Relaxed structures: KEuAu2Al2

The amount of Li in KEuAu2Al2 was varied, by putting it in place of one Au atom (7-fold site) in cells of 24 and 12 atoms. In each cell the atoms and the lattice relaxed.

Li substituting for Au (7-fold site) in KEuAu2Al2 (Cm), 25% Li, spin-polarized, relaxed in PBE:
12
Lattice="-0.1105 -2.384 5.6499 5.5397 2.409 -0.1544 -0.0712 7.163 5.6551" pbc="T T T"
Al 4.207 2.353 2.265
Au 1.678 2.463 3.015
Au 0.333 4.77 4.413
K 3.653 4.816 4.429
Au 0.306 -0.036 4.511
K 3.561 0.007 4.551
Eu 1.665 2.441 6.538
Al 4.909 7.182 6.665
Eu 1.593 7.122 6.843
Al 5.028 2.423 6.862
Al 4.148 4.855 7.801
Li 1.068 4.732 9.01
